Orthorhombic AgBTeSe from first principles

AgBTeSe was modelled from AgBSe2 (I-42d) by replacing 50% of the Se by Te in an ordered pattern.

Method
HSE06: hybrid DFT (our DFT code), gave the structure
r2SCAN: meta-GGA DFT (our DFT code), relaxed for itself
SevenNet-l3i5: machine-learned potential, relaxed for itself
OFR2: meta-GGA DFT (VASP), relaxed for itself

Computing times, on virtual CPUs of a shared Intel Xeon server
Method | k-points | One run
HSE06 (our DFT code) | 3×3×3 | 2.7 min on 1 CPU
r2SCAN (our DFT code) | 6×6×6 | 2.8 min on 1 CPU
OFR2 (VASP) | 6×6×6 | not given
r2SCAN+rVV10 (our DFT code) | 6×6×6 | 1.9 min on 1 CPU
DD-r2SCANH (VASP) | 3×3×3 | not given
SevenNet-l3i5 | n/a | under 1 s on 1 CPU
One run is the wall time to compute the 8-atom cell from scratch, at fixed geometry with those k-points, plus any analysis of its bands, orbitals and charges, which differs between methods. One run of DD-r2SCANH (VASP) leaves out the run for its permittivity. Semilocal runs correct the energies, forces and stresses of HSE06 (our DFT code) for a coarse k-mesh, and a single run's time leaves them out.

Spin-orbit coupling is left out of the properties listed below, though the crystal holds Te. OFR2 is an orbital-free form of r2SCAN, made for metals, which takes the density's Laplacian in place of the kinetic energy density. OFR2 typically makes a semiconductor's gap 1.0 eV too narrow. The HSE06 k-mesh is coarse, which can put its gap about 0.05 eV off.

Structure
The crystal is orthorhombic (I212121). Its primitive cell in fractional coordinates:
a, b, c = 6.411, 6.411, 6.411 Å; α, β, γ = 122.23°, 126.63°, 82.53°
B 0.2405 0.7405 0.5
B 0.5095 0.5095 0
Te 0.5632 0.625 0.4382
Te 0.1868 0.125 0.5618
Se 0.375 0.7861 0.9111
Se 0.875 0.4639 0.0889
Ag 0.7288 0.2288 0.5
Ag 0.0212 0.0212 0

Ag has 2 Se at 2.73 and 2 Te at 2.76 Å; B has 2 Se at 2.08 and 2 Te at 2.29 Å.

Stability
At 0 K, HSE06 finds no imaginary vibration at the zone centre, though PBEsol in our DFT code finds a vibration that is very soft or unstable.

Properties
Property | HSE06 | r2SCAN | SevenNet-l3i5 | OFR2
Band gap (eV) | 1.88 | 1.43 | n/a | 1.21
Formation energy (eV/atom) | −0.021 | 0.011 | 0.043 | 0.012
Volume per atom (Å³) | 21.48 | 21.56 | 21.72 | 21.18
Harmonic-mean electron mass (m_e) | n/a | 0.217 | n/a | 0.200